Relaxed structures: Sr2ZnWO6

In Sr2ZnWO6, every Sr atom was replaced by Ca, Ba or Pb. Each began in the structure of Sr2ZnWO6, and the atoms and the lattice relaxed within its symmetry.

Sr2ZnWO6 (I4/m), relaxed in r2SCAN (VASP):
{"group": "I4/m", "cell": {"a": 5.587, "c": 8.053}, "sites": [["O", "4e", 0, 0, 0.2606], ["O", "8h", 0.1977, 0.7182, 0.5], ["Sr", "4d", 0, 0.5, 0.25], ["W", "2b", 0, 0, 0.5], ["Zn", "2a", 0, 0, 0]]}

Sr2ZnWO6 (I4/m), relaxed in PBEsol (VASP):
{"group": "I4/m", "cell": {"a": 5.561, "c": 8.035}, "sites": [["O", "4e", 0, 0, 0.2602], ["O", "8h", 0.1936, 0.7136, 0.5], ["Sr", "4d", 0, 0.5, 0.25], ["W", "2b", 0, 0, 0.5], ["Zn", "2a", 0, 0, 0]]}

Sr2ZnWO6 (I4/m), relaxed in GAM (VASP):
{"group": "I4/m", "cell": {"a": 5.675, "c": 8.151}, "sites": [["O", "4e", 0, 0, 0.2624], ["O", "8h", 0.1911, 0.7179, 0.5], ["Sr", "4d", 0, 0.5, 0.25], ["W", "2b", 0, 0, 0.5], ["Zn", "2a", 0, 0, 0]]}

Ca2ZnWO6 (I4/m), unstable to distortion according to a learned potential, relaxed in r2SCAN (VASP):
{"group": "I4/m", "cell": {"a": 5.467, "c": 7.898}, "sites": [["Ca", "4d", 0, 0.5, 0.25], ["O", "4e", 0, 0, 0.2573], ["O", "8h", 0.1714, 0.6934, 0.5], ["W", "2b", 0, 0, 0.5], ["Zn", "2a", 0, 0, 0]]}

Ca2ZnWO6 (I4/m), unstable to distortion according to a learned potential, relaxed in PBEsol (VASP):
{"group": "I4/m", "cell": {"a": 5.452, "c": 7.863}, "sites": [["Ca", "4d", 0, 0.5, 0.25], ["O", "4e", 0, 0, 0.2566], ["O", "8h", 0.169, 0.6909, 0.5], ["W", "2b", 0, 0, 0.5], ["Zn", "2a", 0, 0, 0]]}

Ba2ZnWO6 (Fm-3m), relaxed in r2SCAN (VASP):
{"group": "Fm-3m", "cell": {"a": 8.138}, "sites": [["Ba", "8c", 0.25, 0.25, 0.25], ["O", "24e", 0, 0, 0.2623], ["W", "4b", 0, 0, 0.5], ["Zn", "4a", 0, 0, 0]]}

Pb2ZnWO6 (I4/m), relaxed in PBEsol (VASP):
{"group": "I4/m", "cell": {"a": 5.585, "c": 8.118}, "sites": [["O", "4e", 0, 0, 0.2615], ["O", "8h", 0.1935, 0.714, 0.5], ["Pb", "4d", 0, 0.5, 0.25], ["W", "2b", 0, 0, 0.5], ["Zn", "2a", 0, 0, 0]]}

Pb2ZnWO6 (I4/m), relaxed in GAM (VASP):
{"group": "I4/m", "cell": {"a": 5.737, "c": 8.231}, "sites": [["O", "4e", 0, 0, 0.2639], ["O", "8h", 0.1942, 0.7224, 0.5], ["Pb", "4d", 0, 0.5, 0.25], ["W", "2b", 0, 0, 0.5], ["Zn", "2a", 0, 0, 0]]}

Ca2ZnWO6 (I4/m), held on the lattice of Sr2ZnWO6, relaxed in r2SCAN (VASP):
{"group": "I4/m", "cell": {"a": 5.587, "c": 8.053}, "sites": [["Ca", "4d", 0, 0.5, 0.25], ["O", "4e", 0, 0, 0.2595], ["O", "8h", 0.1707, 0.6981, 0.5], ["W", "2b", 0, 0, 0.5], ["Zn", "2a", 0, 0, 0]]}

Ca2ZnWO6 (I4/m), held on the lattice of Sr2ZnWO6, relaxed in PBEsol (VASP):
{"group": "I4/m", "cell": {"a": 5.561, "c": 8.035}, "sites": [["Ca", "4d", 0, 0.5, 0.25], ["O", "4e", 0, 0, 0.2593], ["O", "8h", 0.1687, 0.6952, 0.5], ["W", "2b", 0, 0, 0.5], ["Zn", "2a", 0, 0, 0]]}
